Relaxed structures: NbSiC2

Biaxial strain was applied to NbSiC2 in the (001) plane. Positive strain is tensile. Indices refer to the conventional cell of the ordered crystal (Pm). The atoms and the rest of the lattice relaxed, so that the only stress is the imposed one.

NbSiC2 (Pm), relaxed in r2SCAN (VASP):
{"group": "Pm", "cell": {"a": 5.932, "b": 3.208, "c": 12.625, "beta": 91.82}, "sites": [["C", "1a", 0.3142, 0, 0.853], ["C", "1a", 0.32, 0, 0.2122], ["C", "1a", 0.6622, 0, 0.6431], ["C", "1a", 0.9553, 0, 0.4604], ["C", "1a", 0.9889, 0, 0.0516], ["C", "1b", 0.1312, 0.5, 0.6539], ["C", "1b", 0.5051, 0.5, 0.4185], ["C", "1b", 0.5648, 0.5, 0.0499], ["C", "1b", 0.8584, 0.5, 0.8527], ["C", "1b", 0.9074, 0.5, 0.2627], ["Nb", "1a", 0.2732, 0, 0.376], ["Nb", "1a", 0.3582, 0, 0.0362], ["Nb", "1a", 0.6518, 0, 0.8046], ["Nb", "1b", 0.4714, 0.5, 0.5837], ["Nb", "1b", 0.5329, 0.5, 0.2271], ["Si", "1a", 0.9885, 0, 0.6055], ["Si", "1a", 0.9969, 0, 0.197], ["Si", "1b", 0.1662, 0.5, 0.8039], ["Si", "1b", 0.8296, 0.5, 0.4072], ["Si", "1b", 0.8573, 0.5, 0.0008]]}

NbSiC2 (Pm), relaxed in PBEsol (GPAW):
{"group": "Pm", "cell": {"a": 5.887, "b": 3.19, "c": 12.591, "beta": 92.64}, "sites": [["C", "1a", 0.3168, 0, 0.8561], ["C", "1a", 0.3253, 0, 0.2097], ["C", "1a", 0.653, 0, 0.6404], ["C", "1a", 0.9519, 0, 0.4622], ["C", "1a", 0.9965, 0, 0.0499], ["C", "1b", 0.1312, 0.5, 0.6553], ["C", "1b", 0.4967, 0.5, 0.4154], ["C", "1b", 0.5733, 0.5, 0.0535], ["C", "1b", 0.8554, 0.5, 0.85], ["C", "1b", 0.9232, 0.5, 0.2676], ["Nb", "1a", 0.2594, 0, 0.3712], ["Nb", "1a", 0.3666, 0, 0.0378], ["Nb", "1a", 0.6479, 0, 0.8023], ["Nb", "1b", 0.4629, 0.5, 0.5809], ["Nb", "1b", 0.5408, 0.5, 0.2301], ["Si", "1a", 0.985, 0, 0.6075], ["Si", "1a", 0.9935, 0, 0.1957], ["Si", "1b", 0.1686, 0.5, 0.8053], ["Si", "1b", 0.8242, 0.5, 0.4102], ["Si", "1b", 0.8612, 0.5, 0.9987]]}

NbSiC2 (Pm), +1.2% biaxial strain in the (001) plane, relaxed in r2SCAN (VASP):
{"group": "Pm", "cell": {"a": 6.002, "b": 3.247, "c": 12.504, "beta": 91.12}, "sites": [["C", "1a", 0.3121, 0, 0.2167], ["C", "1a", 0.3151, 0, 0.8516], ["C", "1a", 0.6709, 0, 0.6444], ["C", "1a", 0.9582, 0, 0.4574], ["C", "1a", 0.9864, 0, 0.0506], ["C", "1b", 0.1353, 0.5, 0.6517], ["C", "1b", 0.5098, 0.5, 0.4206], ["C", "1b", 0.5585, 0.5, 0.0478], ["C", "1b", 0.8606, 0.5, 0.8516], ["C", "1b", 0.8886, 0.5, 0.2571], ["Nb", "1a", 0.2847, 0, 0.3833], ["Nb", "1a", 0.3529, 0, 0.0352], ["Nb", "1a", 0.6566, 0, 0.8069], ["Nb", "1b", 0.4801, 0.5, 0.5872], ["Nb", "1b", 0.5227, 0.5, 0.226], ["Si", "1a", 0.9927, 0, 0.1978], ["Si", "1a", 0.9932, 0, 0.6046], ["Si", "1b", 0.1684, 0.5, 0.8034], ["Si", "1b", 0.8323, 0.5, 0.4046], ["Si", "1b", 0.8546, 0.5, 0.0016]]}

NbSiC2 (Pm), +1.2% biaxial strain in the (001) plane, relaxed in PBEsol (GPAW):
{"group": "Pm", "cell": {"a": 5.958, "b": 3.228, "c": 12.473, "beta": 92.15}, "sites": [["C", "1a", 0.3179, 0, 0.8544], ["C", "1a", 0.3217, 0, 0.2123], ["C", "1a", 0.6581, 0, 0.6417], ["C", "1a", 0.9507, 0, 0.46], ["C", "1a", 0.9954, 0, 0.0491], ["C", "1b", 0.1332, 0.5, 0.6534], ["C", "1b", 0.4976, 0.5, 0.4176], ["C", "1b", 0.569, 0.5, 0.0513], ["C", "1b", 0.8582, 0.5, 0.8491], ["C", "1b", 0.909, 0.5, 0.2629], ["Nb", "1a", 0.2662, 0, 0.3759], ["Nb", "1a", 0.3642, 0, 0.0371], ["Nb", "1a", 0.6527, 0, 0.8049], ["Nb", "1b", 0.4689, 0.5, 0.5843], ["Nb", "1b", 0.5333, 0.5, 0.2293], ["Si", "1a", 0.988, 0, 0.6069], ["Si", "1a", 0.9942, 0, 0.1965], ["Si", "1b", 0.1706, 0.5, 0.8051], ["Si", "1b", 0.8241, 0.5, 0.4086], ["Si", "1b", 0.8603, 0.5, 0.9996]]}

NbSiC2 (Pm), +2.4% biaxial strain in the (001) plane, relaxed in r2SCAN (VASP):
{"group": "Pm", "cell": {"a": 6.074, "b": 3.285, "c": 12.369, "beta": 90.42}, "sites": [["C", "1a", 0.3049, 0, 0.2207], ["C", "1a", 0.3165, 0, 0.8498], ["C", "1a", 0.6785, 0, 0.6455], ["C", "1a", 0.96, 0, 0.454], ["C", "1a", 0.9852, 0, 0.0492], ["C", "1b", 0.1383, 0.5, 0.6488], ["C", "1b", 0.5136, 0.5, 0.422], ["C", "1b", 0.5538, 0.5, 0.0458], ["C", "1b", 0.8634, 0.5, 0.8501], ["C", "1b", 0.8742, 0.5, 0.2527], ["Nb", "1a", 0.2937, 0, 0.391], ["Nb", "1a", 0.3504, 0, 0.035], ["Nb", "1a", 0.6619, 0, 0.8091], ["Nb", "1b", 0.4858, 0.5, 0.5898], ["Nb", "1b", 0.5119, 0.5, 0.2273], ["Si", "1a", 0.9883, 0, 0.1982], ["Si", "1a", 0.9956, 0, 0.6037], ["Si", "1b", 0.1709, 0.5, 0.8026], ["Si", "1b", 0.8337, 0.5, 0.4024], ["Si", "1b", 0.8529, 0.5, 0.0022]]}

NbSiC2 (Pm), +2.4% biaxial strain in the (001) plane, relaxed in PBEsol (GPAW):
{"group": "Pm", "cell": {"a": 6.029, "b": 3.266, "c": 12.307, "beta": 90.97}, "sites": [["C", "1a", 0.3106, 0, 0.2184], ["C", "1a", 0.3185, 0, 0.8522], ["C", "1a", 0.6713, 0, 0.6434], ["C", "1a", 0.956, 0, 0.4557], ["C", "1a", 0.9903, 0, 0.0481], ["C", "1b", 0.1393, 0.5, 0.6501], ["C", "1b", 0.5053, 0.5, 0.4207], ["C", "1b", 0.5585, 0.5, 0.0476], ["C", "1b", 0.8618, 0.5, 0.8479], ["C", "1b", 0.881, 0.5, 0.2546], ["Nb", "1a", 0.2835, 0, 0.3863], ["Nb", "1a", 0.3542, 0, 0.0356], ["Nb", "1a", 0.659, 0, 0.8085], ["Nb", "1b", 0.4821, 0.5, 0.5896], ["Nb", "1b", 0.5197, 0.5, 0.2272], ["Si", "1a", 0.9898, 0, 0.1982], ["Si", "1a", 0.9944, 0, 0.6055], ["Si", "1b", 0.1736, 0.5, 0.8043], ["Si", "1b", 0.8284, 0.5, 0.4051], ["Si", "1b", 0.8559, 0.5, 0.001]]}

NbSiC2 (Pm), +3.6% biaxial strain in the (001) plane, relaxed in r2SCAN (VASP):
{"group": "Pm", "cell": {"a": 6.146, "b": 3.324, "c": 12.245, "beta": 90.02}, "sites": [["C", "1a", 0.3015, 0, 0.777], ["C", "1a", 0.3177, 0, 0.152], ["C", "1a", 0.6826, 0, 0.3538], ["C", "1a", 0.9609, 0, 0.5482], ["C", "1a", 0.9853, 0, 0.9518], ["C", "1b", 0.139, 0.5, 0.3536], ["C", "1b", 0.5149, 0.5, 0.5774], ["C", "1b", 0.5514, 0.5, 0.9559], ["C", "1b", 0.8656, 0.5, 0.1512], ["C", "1b", 0.8671, 0.5, 0.7495], ["Nb", "1a", 0.2982, 0, 0.6041], ["Nb", "1a", 0.35, 0, 0.9654], ["Nb", "1a", 0.6661, 0, 0.1891], ["Nb", "1b", 0.4871, 0.5, 0.4081], ["Nb", "1b", 0.5058, 0.5, 0.7715], ["Si", "1a", 0.9862, 0, 0.8011], ["Si", "1a", 0.9952, 0, 0.3964], ["Si", "1b", 0.1724, 0.5, 0.198], ["Si", "1b", 0.8338, 0.5, 0.5983], ["Si", "1b", 0.8524, 0.5, 0.9974]]}

NbSiC2 (Pm), +3.6% biaxial strain in the (001) plane, relaxed in PBEsol (GPAW):
{"group": "Pm", "cell": {"a": 6.102, "b": 3.305, "c": 12.134, "beta": 90.07}, "sites": [["C", "1a", 0.3036, 0, 0.2229], ["C", "1a", 0.3196, 0, 0.8497], ["C", "1a", 0.6793, 0, 0.6443], ["C", "1a", 0.9587, 0, 0.4518], ["C", "1a", 0.9884, 0, 0.0466], ["C", "1b", 0.142, 0.5, 0.6464], ["C", "1b", 0.5099, 0.5, 0.4221], ["C", "1b", 0.5525, 0.5, 0.0445], ["C", "1b", 0.8653, 0.5, 0.8461], ["C", "1b", 0.8667, 0.5, 0.25], ["Nb", "1a", 0.2933, 0, 0.395], ["Nb", "1a", 0.3503, 0, 0.0352], ["Nb", "1a", 0.6645, 0, 0.8114], ["Nb", "1b", 0.488, 0.5, 0.5932], ["Nb", "1b", 0.5093, 0.5, 0.2282], ["Si", "1a", 0.9863, 0, 0.1993], ["Si", "1a", 0.9959, 0, 0.6048], ["Si", "1b", 0.1761, 0.5, 0.8034], ["Si", "1b", 0.8299, 0.5, 0.4032], ["Si", "1b", 0.8538, 0.5, 0.0019]]}

NbSiC2 (Pm), +3.6% biaxial strain in the (001) plane, other dimensions held, relaxed in r2SCAN (VASP):
{"group": "Pm", "cell": {"a": 6.144, "b": 3.324, "c": 12.627, "beta": 91.94}, "sites": [["C", "1a", 0.309, 0, 0.219], ["C", "1a", 0.3171, 0, 0.8511], ["C", "1a", 0.6739, 0, 0.6443], ["C", "1a", 0.9633, 0, 0.4549], ["C", "1a", 0.9842, 0, 0.051], ["C", "1b", 0.1378, 0.5, 0.6508], ["C", "1b", 0.5126, 0.5, 0.4214], ["C", "1b", 0.5535, 0.5, 0.0488], ["C", "1b", 0.8572, 0.5, 0.8517], ["C", "1b", 0.8788, 0.5, 0.2544], ["Nb", "1a", 0.2933, 0, 0.3858], ["Nb", "1a", 0.3523, 0, 0.0367], ["Nb", "1a", 0.6578, 0, 0.8063], ["Nb", "1b", 0.4864, 0.5, 0.5874], ["Nb", "1b", 0.5142, 0.5, 0.2273], ["Si", "1a", 0.9889, 0, 0.1983], ["Si", "1a", 0.998, 0, 0.6027], ["Si", "1b", 0.1688, 0.5, 0.8032], ["Si", "1b", 0.8366, 0.5, 0.4023], ["Si", "1b", 0.8497, 0.5, 0.0027]]}

NbSiC2 (Pm), +3.6% biaxial strain in the (001) plane, other dimensions held, relaxed in PBEsol (GPAW):
{"group": "Pm", "cell": {"a": 6.099, "b": 3.305, "c": 12.591, "beta": 92.73}, "sites": [["C", "1a", 0.3159, 0, 0.2158], ["C", "1a", 0.3197, 0, 0.8537], ["C", "1a", 0.6651, 0, 0.6419], ["C", "1a", 0.9591, 0, 0.4565], ["C", "1a", 0.9902, 0, 0.0503], ["C", "1b", 0.1383, 0.5, 0.6524], ["C", "1b", 0.5038, 0.5, 0.4195], ["C", "1b", 0.5598, 0.5, 0.0513], ["C", "1b", 0.8551, 0.5, 0.8498], ["C", "1b", 0.8888, 0.5, 0.257], ["Nb", "1a", 0.2813, 0, 0.3801], ["Nb", "1a", 0.358, 0, 0.0378], ["Nb", "1a", 0.6544, 0, 0.805], ["Nb", "1b", 0.4796, 0.5, 0.5863], ["Nb", "1b", 0.5225, 0.5, 0.2282], ["Si", "1a", 0.9904, 0, 0.1982], ["Si", "1a", 0.9962, 0, 0.6044], ["Si", "1b", 0.1707, 0.5, 0.8051], ["Si", "1b", 0.8314, 0.5, 0.4051], ["Si", "1b", 0.8531, 0.5, 0.0017]]}
